Crystal record: La2MnCoGe2 (P-4m2)

This crystal was derived from La2MnCoSi2 (P-4m2; itself made from LaFeSi by substitution) by replacing Si by Ge.

Structure relaxed by PBEsol in the program VASP. Relaxed separately: the machine-learned potential SevenNet-l3i5.

Computing times, on virtual CPUs of a shared server
Method | k-points | One run
PBEsol (VASP) | 9×9×5 | 2.9 min on 6 CPUs
SevenNet-l3i5 | n/a | 1 s on 1 CPU
One run is the wall time to compute the 6-atom cell from scratch, at fixed geometry with those k-points, plus any analysis of its bands, orbitals and charges, which differs between methods.

The formation energy's elemental references include antiferromagnetic fcc Mn. The spins were started parallel, and another order may lie lower. The k-mesh alone can make changes of about 3% in the density of states, so its trend here is hardly resolved. A review of the runs doubts the density of states, as the average over energy may be far from the value at the Fermi level itself, and can even change the other way.

Property | Method and value
Formation energy (eV/atom) | SevenNet-l3i5 gives −0.569
Volume per atom (Å³) | SevenNet-l3i5 gives 21.20
Bulk modulus (GPa) | SevenNet-l3i5 gives 64

At 0 K, SevenNet-l3i5 finds no imaginary vibration in a supercell of 48 atoms.

{"space_group": "P-4m2 (No. 115)", "abc_angstrom": [4.134, 4.134, 7.06], "angles": [90, 90, 90], "sites": [["Ge", "2g", 0.5, 0, 0.1821], ["Mn", "1b", 0.5, 0.5, 0], ["Co", "1a", 0, 0, 0], ["La", "2g", 0, 0.5, 0.3138]]}